CdHgAs4 (F222)

CdHgAs4 was built from CdAs2 (I4122) by making a 1 + 1 superlattice of Cd and Hg (001) planes.

Method
We optimised the atoms and lattice with plane-wave r2SCAN in VASP, keeping the symmetry. We then ran BLYP (Quantum ESPRESSO) on the result. For comparison we relaxed it with PBEsol (VASP) and the machine-learned potential PET-OMAD-S.

Computing times, on virtual CPUs of a shared Intel Xeon server
Method | k-points | One run
r2SCAN (VASP) | 8×8×8 | not given
r2SCAN (GPAW) | 8×8×8 | 3.4 min on 8 CPUs
PBEsol (VASP) | 8×8×8 | not given
BLYP (Quantum ESPRESSO) | 8×8×8 | not given
LAK (VASP) | 8×8×8 | not given
PET-OMAD-S | n/a | under 1 s on 1 CPU
One run is the wall time to compute the 6-atom cell from scratch, at fixed geometry with those k-points, plus any analysis of its bands, orbitals and charges, which differs between methods.

The density of states is a broadened average over interpolated bands, and can be 20% or more from the value at the Fermi level itself.

Structure
data_CdHgAs4
_symmetry_space_group_name_H-M 'F222'
_symmetry_Int_Tables_number 22
_cell_length_a 4.747
_cell_length_b 11.386
_cell_length_c 11.426
_cell_angle_alpha 90
_cell_angle_beta 90
_cell_angle_gamma 90
loop_
_atom_site_label
_atom_site_fract_x
_atom_site_fract_y
_atom_site_fract_z
As1 0.1242 0.1563 0.5932
Hg1 0.25 0.25 0.25
Cd1 0 0 0

Properties
Property | r2SCAN | PBEsol | PET-OMAD-S | BLYP
Formation energy (eV/atom) | −0.057 | 0.016 | 0.014 | n/a
Volume per atom (Å³) | 25.73 | 24.94 | 25.07 | n/a
Bulk modulus (GPa) | n/a | n/a | 39 | n/a
Density of states within 0.4 eV of E_F (states/eV per atom) | 0.08 | 0.13 | n/a | 0.14

It has no band gap in r2SCAN.

Stability
At 0 K, PET-OMAD-S finds no imaginary vibration in a supercell of 48 atoms.